Relaxed structures from a DFT study of Ga on W's site in WO3 (P21/c)

They can include metastable forms and reference structures, such as a clean host or a free molecule. Learned potentials proposed many of the starting structures, and made any amorphous part.

A periodic cell (1 Ga, 48 O and 15 W atoms, charge -2, net moment 1 μB), relaxed in HSE06:
64
Lattice="0 -10.3897 0 10.5708 0 0.0118 5.0934 -5.1948 7.7434" pbc="T T T"
O 9.227 -6.771 0.017
O 4.036 -6.741 0.031
O 3.947 -1.589 0.01
O 9.268 -1.589 0.021
O 7.73 -10.536 1.732
O 10.312 -10.269 1.746
O 5.078 -10.222 1.717
W 6.549 -9.188 1.657
O 2.459 -5.35 1.716
O 7.739 -5.302 1.741
O 10.354 -5.029 1.708
W 1.272 -3.995 1.655
W 6.56 -3.877 1.663
O 2.487 -10.597 1.755
O 5.083 -5.018 1.755
Ga 1.28 -9.116 1.856
O 2.791 -7.904 2.097
O 8.018 -2.707 2.089
O 5.395 -2.419 2.087
W 3.808 -11.713 2.192
W 9.314 -11.688 2.2
O 8 -7.942 2.157
O 5.454 -7.622 2.161
O 10.65 -7.597 2.154
W 3.967 -6.577 2.204
W 9.205 -6.58 2.206
O 2.744 -2.81 2.186
O 10.716 -2.47 2.175
O 6.492 -9.393 3.846
O 3.882 -11.409 3.927
O 9.168 -11.441 3.939
O 11.801 -9.374 3.876
O 3.911 -6.222 3.935
O 9.161 -6.208 3.928
O 11.772 -4.216 3.857
O 6.517 -4.136 3.851
W 6.465 -9.012 5.545
O 4.897 -13.191 5.563
O 10.2 -13.21 5.601
O 12.876 -12.82 5.578
W 11.739 -8.978 5.56
O 4.947 -7.993 5.602
O 10.21 -7.995 5.585
O 7.616 -7.64 5.569
O 12.909 -7.609 5.596
W 6.427 -3.791 5.555
W 11.737 -3.816 5.553
O 7.588 -12.82 5.695
O 5.337 -10.586 6.035
O 10.633 -10.586 6.008
O 7.942 -10.245 6.009
O 13.224 -10.23 6.015
O 10.63 -5.395 6.045
O 7.938 -5.048 5.987
O 13.23 -5.039 6.018
W 9.155 -11.604 6.065
W 14.41 -11.595 6.06
W 9.124 -6.396 6.057
W 14.424 -6.408 6.068
O 5.345 -5.363 6.068
O 6.357 -14.035 7.669
O 11.692 -14.016 7.685
O 6.423 -8.819 7.687
O 11.676 -8.819 7.668

A periodic cell (1 Ga, 48 O and 15 W atoms, charge +3), relaxed in HSE06:
64
Lattice="0 -10.3897 0 10.5708 0 0.0118 5.0934 -5.1948 7.7434" pbc="T T T"
O 3.857 -1.454 0.143
O 6.601 -3.332 0.23
Ga 11.237 -8.789 1.199
O 10.582 -10.381 1.528
W 6.406 -9.146 1.627
O 7.728 -5.396 1.57
W 1.139 -4.003 1.626
O 5.085 -10.374 1.724
O 2.384 -5.653 1.728
O 5.096 -4.86 1.69
O 7.808 -10.56 1.787
O 10.291 -5.132 1.757
O 5.215 -7.732 1.903
O 7.949 -7.956 2.013
W 4.063 -6.226 2.046
O 2.83 -2.959 1.973
O 10.732 -2.536 1.971
W 9.313 -11.528 2.096
W 4.05 -1.631 2.134
O 2.572 -8.851 2.227
W 6.867 -3.954 2.151
W 9.142 -6.62 2.258
O 8.189 -2.797 2.285
O 10.643 -7.628 2.389
O 5.518 -2.482 2.533
O 2.44 -8.993 3.462
O 3.489 -11.34 3.639
O 6.492 -9.273 3.744
O 9.456 -11.313 3.813
O 3.996 -6.273 3.789
O 11.799 -4.224 3.754
O 11.9 -9.341 3.866
O 8.951 -6.27 3.935
O 6.643 -4.403 3.862
O 4.971 -13.085 5.322
O 7.723 -12.775 5.291
W 6.464 -9.291 5.487
W 11.758 -4.119 5.493
O 10.318 -13.142 5.583
O 12.893 -12.877 5.619
O 5.04 -7.934 5.611
W 6.469 -13.977 5.671
O 5.217 -10.591 5.725
O 10.256 -7.937 5.731
O 7.606 -7.663 5.739
O 12.929 -7.66 5.666
O 7.953 -10.283 5.79
O 10.523 -5.401 5.87
O 13.225 -5.107 5.855
W 9.319 -11.69 5.96
W 14.193 -11.697 6.031
W 4.031 -6.493 6.022
O 7.908 -4.99 6.044
O 10.66 -10.472 6.069
W 8.88 -6.455 6.103
O 5.303 -5.235 6.083
O 13.165 -10.225 6.181
W 11.716 -8.825 6.249
O 6.575 -13.614 7.443
O 11.67 -14.199 7.65
O 6.372 -9.103 7.637
O 14.486 -12.101 7.695
O 9.047 -11.919 7.669
O 14.347 -6.772 7.736

A periodic cell (1 Ga, 48 O and 15 W atoms, charge +2, net moment 1 μB), relaxed in DD-RSH-CAM:
64
Lattice="0 -10.3897 0 10.5708 0 0.0118 5.0934 -5.1948 7.7434" pbc="T T T"
O 4.179 -1.546 0.035
O 9.489 -6.765 0.079
O 3.133 -9.146 1.176
O 2.536 -10.222 1.509
O 7.734 -5.351 1.525
O 10.326 -10.236 1.607
W 1.182 -3.747 1.649
W 6.485 -8.953 1.663
O 2.449 -8.13 1.669
W 6.76 -3.892 1.661
O 7.669 -10.491 1.814
O 2.374 -5.335 1.78
O 5.081 -5.013 1.796
O 5.131 -10.36 1.885
O 5.127 -7.732 1.941
O 10.33 -5.023 1.919
O 2.661 -2.611 1.892
O 7.877 -7.841 1.983
O 8.026 -2.73 2.047
O 10.576 -2.434 1.96
W 9.148 -11.478 2.113
W 3.904 -6.261 2.067
W 4.11 -11.828 2.202
W 9.237 -6.444 2.255
O 5.404 -2.594 2.341
Ga 11.475 -9.128 2.375
O 10.527 -7.613 2.428
O 6.691 -4.359 3.72
O 9.197 -11.388 3.834
O 6.453 -9.128 3.801
O 3.797 -6.339 3.793
O 11.796 -3.917 3.8
O 3.759 -11.551 3.871
O 8.899 -6.19 3.927
O 11.867 -9.619 4.031
W 6.623 -4.01 5.399
W 6.379 -8.948 5.513
W 11.681 -3.751 5.513
O 7.68 -12.964 5.566
O 10.282 -13.022 5.621
O 4.944 -7.881 5.629
O 10.31 -7.905 5.572
O 12.952 -7.753 5.643
O 5.125 -13.19 5.709
W 11.926 -9.194 5.742
O 12.999 -12.913 5.766
O 5.193 -10.509 5.849
O 7.648 -7.692 5.751
O 10.45 -5.247 5.842
O 7.756 -10.33 5.852
O 5.19 -5.26 5.913
O 13.045 -5.133 5.855
W 9.036 -11.554 6.033
W 14.333 -6.358 6.02
W 14.571 -11.819 6.114
O 10.433 -10.448 6.091
W 9.249 -6.579 6.051
O 13.15 -10.374 6.194
O 7.762 -5.124 6.164
O 11.584 -14.127 7.689
O 8.917 -11.849 7.741
O 6.277 -8.956 7.676
O 11.593 -8.755 7.718
O 14.243 -6.621 7.719

A periodic cell (1 Ga, 48 O and 15 W atoms, charge +1), relaxed in DD-RSH-CAM:
64
Lattice="0 -10.3897 0 10.5708 0 0.0118 5.0934 -5.1948 7.7434" pbc="T T T"
O 3.848 -6.652 0.006
O 4.147 -1.505 0.018
O 9.44 -6.743 0.056
O 3.154 -9.078 0.964
O 2.613 -10.218 1.532
O 7.756 -5.3 1.604
O 10.384 -10.253 1.689
W 6.431 -9.013 1.653
W 6.715 -3.877 1.672
W 1.108 -3.813 1.654
O 7.717 -10.458 1.805
O 2.645 -8.075 1.804
O 2.399 -5.295 1.802
O 5.08 -5.062 1.794
O 5.158 -10.35 1.898
O 10.345 -5.07 1.879
O 2.571 -2.555 1.909
O 7.907 -7.865 1.965
O 5.227 -7.691 1.975
O 10.51 -2.479 1.994
W 9.179 -11.466 2.144
W 3.88 -6.308 2.095
O 7.936 -2.671 2.073
W 3.978 -11.78 2.189
W 9.215 -6.566 2.223
O 5.283 -2.578 2.225
Ga 11.681 -9.134 2.294
O 10.579 -7.661 2.314
O 6.601 -4.296 3.736
O 6.481 -9.143 3.814
O 3.801 -6.326 3.828
O 11.79 -3.938 3.804
O 3.744 -11.548 3.89
O 9.178 -11.388 3.872
O 8.954 -6.28 3.91
O 11.819 -9.569 4.03
W 6.605 -3.996 5.418
W 6.387 -8.951 5.522
W 11.673 -3.755 5.517
O 10.25 -13.058 5.612
O 7.644 -12.947 5.604
O 4.944 -7.887 5.631
O 10.295 -7.938 5.604
O 12.946 -7.723 5.647
O 5.082 -13.201 5.718
W 11.912 -9.167 5.729
O 12.963 -12.893 5.756
O 5.207 -10.521 5.841
O 7.644 -7.692 5.758
O 10.486 -5.281 5.825
O 7.769 -10.317 5.89
O 13.079 -5.105 5.876
W 9.047 -11.556 6.045
W 9.243 -6.574 6.041
W 14.343 -6.359 6.04
O 5.218 -5.273 5.971
W 14.547 -11.799 6.087
O 10.46 -10.48 6.091
O 7.801 -5.138 6.058
O 13.162 -10.352 6.154
O 11.557 -14.145 7.674
O 6.256 -8.96 7.677
O 11.606 -8.774 7.71
O 14.252 -6.622 7.739

A periodic cell (1 Ga, 48 O and 15 W atoms, net moment 1 μB), relaxed in DD-RSH-CAM:
64
Lattice="0 -10.3897 0 10.5708 0 0.0118 5.0934 -5.1948 7.7434" pbc="T T T"
O 3.812 -6.775 0.038
O 9.148 -1.523 0.036
O 9.27 -6.675 0.083
O 3.944 -1.467 0.053
O 0.45 -9.652 0.636
O 5.051 -5.119 1.572
W 6.435 -4.012 1.643
W 6.601 -9.101 1.702
W 1.281 -3.909 1.686
O 5.335 -10.36 1.808
O 8.108 -10.357 1.821
O 7.743 -5.249 1.817
O 10.377 -4.967 1.814
O 2.653 -10.452 1.918
O 2.47 -5.274 1.851
O 5.373 -7.693 2.007
O 5.377 -2.53 2.036
O 10.699 -2.261 1.958
O 2.705 -2.705 2.144
W 9.075 -11.871 2.235
W 3.876 -11.694 2.235
Ga 11.959 -9.056 2.219
O 2.728 -7.856 2.236
O 7.971 -7.82 2.15
O 10.631 -7.613 2.228
W 3.894 -6.568 2.198
W 9.254 -6.527 2.257
O 7.94 -2.764 2.254
O 6.336 -4.201 3.787
O 9.242 -11.532 3.929
O 6.498 -9.279 3.853
O 4.007 -6.261 3.889
O 11.697 -4.019 3.851
O 3.967 -11.527 3.956
O 11.564 -9.511 3.953
O 9.159 -6.225 3.961
O 12.944 -7.757 5.537
W 6.406 -3.855 5.477
O 7.628 -12.954 5.577
W 6.478 -9.021 5.555
W 11.698 -9.024 5.642
W 11.754 -3.819 5.564
O 4.969 -13.173 5.711
O 12.962 -12.913 5.674
O 4.975 -7.97 5.689
O 10.264 -7.934 5.705
O 7.673 -7.709 5.663
O 10.268 -13.153 5.752
O 7.825 -10.36 5.919
O 13.113 -5.178 5.875
O 5.254 -10.522 6.014
O 13.125 -10.351 5.981
O 5.224 -5.361 6.002
O 10.526 -5.31 6.022
O 7.81 -5.127 5.954
W 9.096 -11.657 6.098
W 14.415 -11.606 6.119
O 10.48 -10.539 6.143
W 14.397 -6.458 6.074
W 9.103 -6.384 6.098
O 6.416 -14.188 7.689
O 11.789 -14.128 7.734
O 6.453 -8.904 7.719
O 11.757 -8.854 7.682

A periodic cell (1 Ga, 48 O and 15 W atoms, charge -1), relaxed in DD-RSH-CAM:
64
Lattice="0 -10.3897 0 10.5708 0 0.0118 5.0934 -5.1948 7.7434" pbc="T T T"
O 3.954 -1.505 0.016
O 9.239 -6.665 0.069
O 2 -8.236 0.671
O 10.287 -10.282 1.631
W 6.606 -3.818 1.621
W 6.529 -9.223 1.654
O 2.45 -5.344 1.744
O 5.072 -5.059 1.744
W 1.254 -4.035 1.651
O 7.734 -10.533 1.767
O 5.092 -10.299 1.811
O 2.78 -7.855 1.786
O 7.685 -5.268 1.775
O 10.346 -5.072 1.823
O 2.48 -10.601 1.91
Ga 11.72 -9.214 2.001
O 7.978 -2.68 2.026
O 5.34 -2.505 2.013
O 7.914 -7.907 2.067
O 5.387 -7.687 2.098
W 4.046 -6.488 2.13
O 2.688 -2.799 2.088
O 10.656 -2.493 2.097
W 3.786 -11.739 2.223
W 9.319 -11.684 2.151
W 9.152 -6.588 2.244
O 10.521 -7.661 2.278
O 6.503 -9.323 3.842
O 6.431 -4.084 3.794
O 9.22 -11.45 3.87
O 11.778 -9.333 3.878
O 3.869 -6.325 3.861
O 11.791 -4.129 3.853
O 3.91 -11.614 3.96
O 9.001 -6.237 3.954
W 6.448 -9.035 5.539
W 6.503 -3.819 5.466
W 11.748 -3.834 5.549
O 10.302 -13.129 5.608
O 7.709 -12.91 5.578
W 11.74 -8.974 5.57
O 4.991 -7.953 5.601
O 10.268 -7.915 5.622
O 12.968 -7.696 5.611
O 12.989 -12.933 5.686
O 7.652 -7.711 5.673
O 5.077 -13.176 5.855
O 10.573 -10.514 5.945
O 7.878 -10.33 5.927
O 13.149 -5.147 5.942
W 9.156 -11.598 6.02
O 5.27 -10.548 5.955
O 13.172 -10.316 5.965
W 14.438 -6.412 6.034
O 5.284 -5.306 6.008
O 10.504 -5.325 5.953
W 14.397 -11.616 6.106
W 9.085 -6.412 6.066
O 7.802 -5.084 6.063
O 11.69 -8.859 7.634
O 11.642 -14.143 7.683
O 9.154 -11.854 7.719
O 6.354 -8.941 7.684
O 14.349 -6.756 7.716

A periodic cell (1 Ga, 48 O and 15 W atoms, charge -2, net moment 1 μB), relaxed in DD-RSH-CAM:
64
Lattice="0 -10.3897 0 10.5708 0 0.0118 5.0934 -5.1948 7.7434" pbc="T T T"
O 3.972 -1.485 0.03
O 9.241 -6.652 0.079
O 1.998 -8.168 0.713
O 10.282 -10.257 1.623
W 6.604 -3.791 1.631
W 6.525 -9.215 1.664
O 2.441 -5.359 1.733
O 5.056 -5.024 1.718
W 1.25 -4.034 1.658
O 7.722 -10.545 1.756
O 5.072 -10.274 1.825
O 2.812 -7.868 1.83
O 7.667 -5.278 1.767
O 10.326 -5.049 1.837
O 2.45 -10.585 1.882
Ga 11.689 -9.169 2.01
O 7.93 -7.921 2.048
O 2.696 -2.798 2.044
O 8 -2.692 2.037
O 5.353 -2.484 2.019
W 9.325 -11.666 2.145
O 5.416 -7.656 2.112
W 4.059 -6.468 2.133
O 10.671 -2.471 2.108
W 3.763 -11.711 2.198
W 9.129 -6.565 2.242
O 10.515 -7.631 2.289
O 6.517 -9.329 3.828
O 6.437 -4.112 3.784
O 11.809 -4.133 3.831
O 3.868 -11.616 3.931
O 9.208 -11.428 3.857
O 11.778 -9.317 3.865
O 3.887 -6.295 3.856
O 8.962 -6.234 3.947
W 6.446 -9.155 5.541
W 11.735 -3.957 5.545
W 6.502 -3.887 5.469
O 7.758 -12.95 5.587
O 10.396 -13.041 5.606
W 11.766 -9.056 5.579
O 5.087 -7.862 5.608
O 10.351 -7.834 5.645
O 13.034 -7.737 5.623
O 13.039 -12.979 5.718
O 7.705 -7.756 5.705
O 5.152 -13.091 5.876
O 5.186 -10.483 5.899
O 7.837 -10.362 5.936
O 10.497 -10.432 5.943
O 10.45 -5.26 5.894
O 13.122 -5.172 5.941
W 9.156 -11.686 6.02
O 13.122 -10.351 5.964
W 14.439 -6.495 6.037
O 5.23 -5.236 5.994
W 14.354 -11.722 6.102
W 9.053 -6.519 6.058
O 7.775 -5.104 6.06
O 11.703 -8.831 7.645
O 11.621 -14.15 7.696
O 9.166 -11.881 7.727
O 6.334 -8.954 7.692
O 14.368 -6.76 7.737

A periodic cell (1 Ga, 48 O and 15 W atoms, charge -3), relaxed in DD-RSH-CAM:
64
Lattice="0 -10.3897 0 10.5708 0 0.0118 5.0934 -5.1948 7.7434" pbc="T T T"
O 4.012 -6.678 0.015
O 9.222 -6.685 0.017
O 6.588 -3.727 0.036
O 3.95 -1.513 0.013
O 9.283 -1.514 0.02
W 6.551 -9.182 1.662
Ga 1.28 -9.11 1.653
W 1.272 -3.986 1.66
O 2.531 -10.541 1.773
O 7.768 -10.478 1.787
O 5.125 -10.256 1.758
O 10.359 -10.305 1.785
O 2.493 -5.302 1.761
O 5.117 -5.066 1.846
O 10.405 -5.071 1.756
W 6.554 -3.899 1.778
O 7.797 -5.263 1.862
O 2.745 -7.878 2.022
O 10.611 -7.648 2.041
O 7.96 -7.894 2.104
O 5.401 -7.663 2.106
O 2.692 -2.754 2.135
O 7.985 -2.643 2.09
O 10.673 -2.51 2.121
O 5.334 -2.442 2.075
W 3.81 -11.703 2.192
W 9.313 -11.684 2.197
W 3.933 -6.596 2.196
W 9.216 -6.592 2.201
O 6.49 -9.319 3.847
O 9.218 -11.457 3.926
O 3.861 -11.442 3.917
O 11.779 -9.275 3.89
O 3.842 -6.337 3.917
O 9.226 -6.33 3.924
O 11.77 -4.147 3.859
O 6.5 -4.047 3.921
W 6.462 -9.003 5.546
O 10.259 -13.171 5.65
O 4.915 -13.126 5.616
O 12.916 -12.863 5.629
O 7.679 -12.807 5.623
W 11.736 -9.009 5.574
O 4.97 -7.983 5.638
O 7.642 -7.673 5.624
W 11.745 -3.816 5.555
W 6.449 -14.14 5.705
O 10.242 -7.982 5.685
O 12.929 -7.673 5.697
O 5.27 -5.38 5.92
O 7.937 -5.106 5.902
O 10.591 -10.559 5.983
O 5.299 -10.544 5.992
O 7.909 -10.262 5.966
O 13.178 -10.285 5.967
O 10.601 -5.362 6.003
O 13.18 -5.084 5.972
W 9.126 -11.604 6.051
W 14.417 -11.601 6.057
W 9.135 -6.403 6.056
W 14.41 -6.414 6.059
O 6.429 -14.105 7.527
O 11.695 -14.08 7.693
O 6.414 -8.88 7.692

A periodic cell (1 Ga, 48 O and 15 W atoms, charge -2, net moment 1 μB), relaxed in DD-RSH-CAM:
64
Lattice="0 -10.3897 0 10.5708 0 0.0118 5.0934 -5.1948 7.7434" pbc="T T T"
O 4.035 -6.665 0.022
O 9.23 -6.698 0.013
O 3.946 -1.51 0.005
O 9.271 -1.514 0.015
W 6.553 -9.191 1.659
W 1.272 -3.999 1.657
W 6.562 -3.88 1.663
O 2.544 -10.535 1.814
O 7.776 -10.482 1.793
O 5.132 -10.269 1.762
O 10.359 -10.314 1.806
O 2.502 -5.295 1.778
O 7.782 -5.25 1.796
O 5.13 -5.057 1.801
O 10.402 -5.076 1.753
Ga 1.282 -9.111 1.867
O 2.751 -7.851 2.04
O 7.971 -2.656 2.035
O 5.35 -2.461 2.038
O 7.949 -7.886 2.103
O 5.403 -7.666 2.106
O 10.594 -7.642 2.109
O 2.692 -2.75 2.13
O 10.662 -2.517 2.119
W 3.812 -11.71 2.193
W 9.312 -11.694 2.2
W 3.962 -6.58 2.199
W 9.2 -6.585 2.203
O 3.891 -11.484 3.923
O 9.17 -11.516 3.932
O 6.483 -9.318 3.851
O 11.791 -9.291 3.882
O 3.913 -6.297 3.927
O 9.165 -6.28 3.922
O 6.51 -4.059 3.853
O 11.765 -4.141 3.862
W 6.468 -9.01 5.549
O 4.947 -13.15 5.618
O 12.921 -12.871 5.632
W 11.742 -8.976 5.567
O 10.256 -7.953 5.641
O 7.662 -7.693 5.625
W 6.434 -3.788 5.555
W 11.742 -3.816 5.556
O 10.248 -13.171 5.651
O 7.634 -12.876 5.745
O 4.994 -7.953 5.652
O 12.955 -7.663 5.655
O 7.892 -5.1 5.925
O 5.288 -10.543 5.988
O 10.58 -10.544 5.956
O 7.893 -10.302 5.95
O 13.176 -10.285 5.957
O 10.581 -5.354 5.996
O 5.301 -5.322 6.017
O 13.187 -5.092 5.961
W 9.149 -11.602 6.06
W 14.406 -11.592 6.058
W 9.116 -6.392 6.053
W 14.425 -6.405 6.065
O 6.38 -14.108 7.68
O 11.696 -14.093 7.689
O 6.421 -8.896 7.69
O 11.678 -8.897 7.674

A periodic cell (1 Ga, 48 O and 15 W atoms, charge +3), relaxed in DD-RSH-CAM:
64
Lattice="0 -10.3897 0 10.5708 0 0.0118 5.0934 -5.1948 7.7434" pbc="T T T"
O 3.856 -1.389 0.13
O 6.585 -3.361 0.251
Ga 11.305 -8.934 1.247
O 10.743 -10.547 1.591
W 6.433 -9.124 1.616
O 7.805 -5.315 1.621
W 1.172 -4.011 1.621
O 5.21 -10.446 1.749
O 5.159 -4.932 1.735
O 7.938 -10.443 1.807
O 2.433 -5.652 1.761
O 10.376 -5.244 1.816
O 5.139 -7.802 1.853
O 2.792 -2.94 1.907
O 10.658 -2.647 1.926
O 7.84 -7.849 1.981
W 9.327 -11.533 2.104
W 4.085 -6.259 2.064
W 4.056 -1.63 2.086
O 2.553 -8.825 2.232
W 6.866 -3.938 2.181
O 10.505 -7.797 2.324
W 9.165 -6.618 2.26
O 8.117 -2.711 2.266
O 5.446 -2.552 2.531
O 3.45 -11.321 3.544
O 2.415 -8.937 3.461
O 9.457 -11.367 3.81
O 11.916 -9.29 3.848
O 6.473 -9.213 3.754
O 4.013 -6.342 3.791
O 11.79 -4.174 3.759
O 8.98 -6.319 3.938
O 6.666 -4.358 3.881
O 5.033 -12.991 5.323
O 7.776 -12.832 5.362
W 6.448 -9.279 5.476
W 11.753 -4.099 5.481
O 10.396 -13.046 5.628
O 12.972 -12.937 5.613
W 6.457 -13.961 5.693
O 5.132 -10.504 5.69
O 7.873 -10.342 5.742
O 5.112 -7.857 5.678
O 12.997 -7.741 5.709
O 10.34 -7.829 5.771
O 7.685 -7.725 5.765
O 10.437 -5.288 5.843
O 13.14 -5.183 5.816
W 9.312 -11.665 5.962
W 14.186 -11.683 6.03
O 10.572 -10.368 6.027
W 4.017 -6.477 6.026
O 5.212 -5.162 6.027
O 7.812 -5.059 6.029
O 13.072 -10.285 6.136
W 8.872 -6.443 6.088
W 11.712 -8.82 6.284
O 6.52 -13.667 7.458
O 6.366 -9.172 7.645
O 11.687 -14.227 7.653
O 14.458 -12.031 7.681
O 9.062 -11.855 7.659
O 14.346 -6.696 7.735

A periodic cell (48 O and 16 W atoms), relaxed in DD-RSH-CAM:
64
Lattice="0 -10.3897 0 10.5708 0 0.0118 5.0934 -5.1948 7.7434" pbc="T T T"
O 3.969 -6.632 0.042
O 4.109 -1.53 0.043
O 9.404 -6.729 0.052
O 9.238 -1.449 0.05
O 2.515 -10.569 1.744
W 1.444 -9.14 1.687
W 6.54 -8.928 1.698
W 6.731 -3.948 1.698
W 1.258 -3.733 1.692
O 7.728 -10.501 1.828
O 7.806 -5.368 1.77
O 2.444 -5.312 1.819
O 5.142 -10.29 1.881
O 10.425 -10.292 1.859
O 5.137 -5.076 1.851
O 10.435 -5.114 1.886
O 7.99 -7.902 2.013
O 5.308 -7.677 2.049
O 2.702 -2.708 2.016
O 2.72 -7.916 2.057
O 7.996 -2.714 2.078
O 5.366 -2.553 2.147
O 10.578 -2.504 2.05
W 4.084 -11.712 2.204
W 9.154 -11.523 2.19
O 10.65 -7.768 2.159
W 9.374 -6.526 2.211
W 3.874 -6.328 2.182
O 6.516 -9.207 3.843
O 3.882 -11.545 3.914
O 9.14 -11.462 3.914
O 11.895 -9.368 3.858
O 9.181 -6.361 3.922
O 3.859 -6.261 3.907
O 6.592 -4.165 3.858
O 11.802 -4.012 3.851
W 11.924 -9.154 5.568
W 6.438 -8.969 5.552
W 6.638 -3.959 5.569
W 11.721 -3.772 5.558
O 5.045 -13.177 5.662
O 10.267 -13.115 5.656
O 7.691 -12.903 5.679
O 12.969 -12.887 5.737
O 10.34 -7.99 5.676
O 4.991 -7.91 5.651
O 7.692 -7.696 5.723
O 12.984 -7.71 5.671
O 5.282 -10.52 5.928
O 10.569 -5.333 5.933
O 10.551 -10.521 5.969
O 13.198 -10.357 5.991
O 7.853 -10.294 5.955
O 5.263 -5.323 5.976
O 7.916 -5.161 5.968
O 13.138 -5.097 5.963
W 3.998 -11.769 6.067
W 9.101 -11.57 6.077
W 9.285 -6.577 6.069
W 14.384 -6.376 6.089
O 6.43 -14.124 7.721
O 11.627 -14.094 7.717
O 6.35 -8.895 7.712
O 11.735 -8.933 7.733
